Relaxed structures: SiC

One point defect at a time was put into SiC: C vacancy (site 1 of 3); O interstitial. The perfect cell has 48 atoms. Its lattice was held, and the atoms relaxed.

A neutral C vacancy (site 1 of 3) in SiC (P63mc), 48-atom cell, relaxed in PBEsol:
{"group": "P3m1", "cell": {"a": 6.158, "c": 15.107}, "sites": [["C", "1a", 0, 0, 0.3746], ["C", "1b", "1/3", "2/3", 0.2078], ["C", "1b", "1/3", "2/3", 0.5411], ["C", "1c", "2/3", "1/3", 0.0424], ["C", "1c", "2/3", "1/3", 0.7081], ["C", "3d", 0.1666, 0.3331, 0.7079], ["C", "3d", 0.1667, 0.3335, 0.041], ["C", "3d", 0.3331, 0.1665, 0.208], ["C", "3d", 0.3334, 0.1667, 0.5416], ["C", "3d", 0.5001, 0.0002, 0.3743], ["C", "3d", 0.5019, 0.0038, 0.8758], ["Si", "1a", 0, 0, 0.4998], ["Si", "1a", 0, 0, 0.9973], ["Si", "1b", "1/3", "2/3", 0.3329], ["Si", "1b", "1/3", "2/3", 0.6664], ["Si", "1c", "2/3", "1/3", 0.1672], ["Si", "1c", "2/3", "1/3", 0.8327], ["Si", "3d", 0.0001, 0.5, 0.4995], ["Si", "3d", 0.1661, 0.3322, 0.1664], ["Si", "3d", 0.1722, 0.3445, 0.8323], ["Si", "3d", 0.3332, 0.1666, 0.3329], ["Si", "3d", 0.3334, 0.1667, 0.6663], ["Si", "3d", 0.5002, 0.0003, 0.0008]]}
